Cubic WPdSb from first principles

This crystal was built from MoPdSb (F-43m; itself made from CuMnSb by substitution) by replacing Mo by W.

VASP relaxed the cell in PBE, with PBE PAW potentials (Pd, Sb, W_sv), a 500 eV cutoff, Gaussian smearing of 0.1 eV. That geometry also served for r2SCAN (GPAW). A copy was also relaxed with the machine-learned potential PET-OMat-S.

Computing times, on virtual CPUs of a shared server
Method | k-points | One run
PBE (VASP) | 10×10×10 | not given
r2SCAN (GPAW) | 10×10×10 | 3.3 min on 2 CPUs
PET-OMat-S | n/a | under 1 s on 1 CPU
One run is the wall time to compute the 3-atom cell from scratch, at fixed geometry with those k-points, plus any analysis of its bands, orbitals and charges, which differs between methods.

A machine-learned potential finds that this structure, once disturbed, distorts and gains at least 561 meV per atom. The density of states is a broadened average over interpolated bands, and can be 20% or more from the value at the Fermi level itself. The Fermi velocity is from interpolated bands, which at times puts it 10 to 20% too low.

Property | Method and value
Formation energy (eV/atom) | PBE gives 0.794, PET-OMat-S gives 0.746
Volume per atom (Å³) | PBE gives 20.08, PET-OMat-S gives 20.52
Density of states at E_F (states/eV per atom) | PBE gives 1.87, r2SCAN gives 1.59
Highest phonon at Γ (cm⁻¹) | PBE gives 163, PET-OMat-S gives 165
Mean Fermi velocity (10⁵ m/s) | PBE gives 1.9, r2SCAN gives 2.1

It has no band gap in PBE, and the states at the Fermi level are mainly W d.

At 0 K, PBE finds it unstable against strain. In PBE it is unstable against its elements.

The crystal is cubic (F-43m). Its primitive cell in fractional coordinates:
a, b, c = 4.4, 4.4, 4.4 Å; α, β, γ = 60°, 60°, 60°
W 0.5 0.5 0.5
Pd 0.75 0.75 0.75
Sb 0 0 0